Relaxed structures: ZrBi

In ZrBi, every Zr atom was replaced by Sc, Ti or Hf. Each began in the structure of ZrBi, and the atoms and the lattice relaxed within its symmetry.

ZrBi (P213), relaxed in PBEsol (our DFT code):
{"group": "P2_13", "cell": {"a": 5.751}, "sites": [["Bi", "4a", 0.0941, 0.5941, 0.9059], ["Zr", "4a", 0.1071, 0.1071, 0.1071]]}

ZrBi (P213), relaxed in mBEEF (VASP):
{"group": "P2_13", "cell": {"a": 5.766}, "sites": [["Bi", "4a", 0.0939, 0.5939, 0.9061], ["Zr", "4a", 0.1081, 0.1081, 0.1081]]}

ZrBi (P213), relaxed in HSE06 (our DFT code):
{"group": "P2_13", "cell": {"a": 5.779}, "sites": [["Bi", "4a", 0.0934, 0.5934, 0.9066], ["Zr", "4a", 0.1074, 0.1074, 0.1074]]}

ZrBi (P213), relaxed in HSE12 (our DFT code):
{"group": "P2_13", "cell": {"a": 5.772}, "sites": [["Bi", "4a", 0.0934, 0.5934, 0.9066], ["Zr", "4a", 0.1074, 0.1074, 0.1074]]}

ScBi (P213), relaxed in PBEsol (our DFT code):
{"group": "P2_13", "cell": {"a": 5.823}, "sites": [["Bi", "4a", 0.0876, 0.5876, 0.9124], ["Sc", "4a", 0.1053, 0.1053, 0.1053]]}

ScBi (P213), relaxed in mBEEF (VASP):
{"group": "P2_13", "cell": {"a": 5.886}, "sites": [["Bi", "4a", 0.085, 0.585, 0.915], ["Sc", "4a", 0.1016, 0.1016, 0.1016]]}

TiBi (P213), relaxed in PBEsol (our DFT code):
{"group": "P2_13", "cell": {"a": 5.513}, "sites": [["Bi", "4a", 0.0929, 0.5929, 0.9071], ["Ti", "4a", 0.1089, 0.1089, 0.1089]]}

TiBi (P213), relaxed in mBEEF (VASP):
{"group": "P2_13", "cell": {"a": 5.534}, "sites": [["Bi", "4a", 0.0929, 0.5929, 0.9071], ["Ti", "4a", 0.1109, 0.1109, 0.1109]]}

TiBi (P213), relaxed in HSE06 (our DFT code):
{"group": "P2_13", "cell": {"a": 5.528}, "sites": [["Bi", "4a", 0.0917, 0.5917, 0.9083], ["Ti", "4a", 0.1102, 0.1102, 0.1102]]}

TiBi (P213), relaxed in HSE12 (our DFT code):
{"group": "P2_13", "cell": {"a": 5.515}, "sites": [["Bi", "4a", 0.0915, 0.5915, 0.9085], ["Ti", "4a", 0.1105, 0.1105, 0.1105]]}

HfBi (P213), relaxed in r2SCAN (our DFT code):
{"group": "P2_13", "cell": {"a": 5.758}, "sites": [["Bi", "4a", 0.094, 0.594, 0.906], ["Hf", "4a", 0.1069, 0.1069, 0.1069]]}

HfBi (P213), relaxed in mBEEF (VASP):
{"group": "P2_13", "cell": {"a": 5.694}, "sites": [["Bi", "4a", 0.094, 0.594, 0.906], ["Hf", "4a", 0.1076, 0.1076, 0.1076]]}

HfBi (P213), relaxed in HSE06 (our DFT code):
{"group": "P2_13", "cell": {"a": 5.748}, "sites": [["Bi", "4a", 0.094, 0.594, 0.906], ["Hf", "4a", 0.1066, 0.1066, 0.1066]]}

HfBi (P213), relaxed in HSE12 (our DFT code):
{"group": "P2_13", "cell": {"a": 5.741}, "sites": [["Bi", "4a", 0.094, 0.594, 0.906], ["Hf", "4a", 0.1066, 0.1066, 0.1066]]}

TiBi (P213), held on the lattice of ZrBi, relaxed in PBEsol (our DFT code):
{"group": "P2_13", "cell": {"a": 5.751}, "sites": [["Bi", "4a", 0.0918, 0.5918, 0.9082], ["Ti", "4a", 0.1107, 0.1107, 0.1107]]}

TiBi (P213), held on the lattice of ZrBi, relaxed in r2SCAN (our DFT code):
{"group": "P2_13", "cell": {"a": 5.813}, "sites": [["Bi", "4a", 0.0903, 0.5903, 0.9097], ["Ti", "4a", 0.112, 0.112, 0.112]]}

TiBi (P213), held on the lattice of ZrBi, relaxed in mBEEF (VASP):
{"group": "P2_13", "cell": {"a": 5.766}, "sites": [["Bi", "4a", 0.0912, 0.5912, 0.9088], ["Ti", "4a", 0.1101, 0.1101, 0.1101]]}

TiBi (P213), held on the lattice of ZrBi, relaxed in HSE06 (our DFT code):
{"group": "P2_13", "cell": {"a": 5.779}, "sites": [["Bi", "4a", 0.0894, 0.5894, 0.9106], ["Ti", "4a", 0.1133, 0.1133, 0.1133]]}

TiBi (P213), held on the lattice of ZrBi, relaxed in HSE12 (our DFT code):
{"group": "P2_13", "cell": {"a": 5.772}, "sites": [["Bi", "4a", 0.0888, 0.5888, 0.9112], ["Ti", "4a", 0.1139, 0.1139, 0.1139]]}
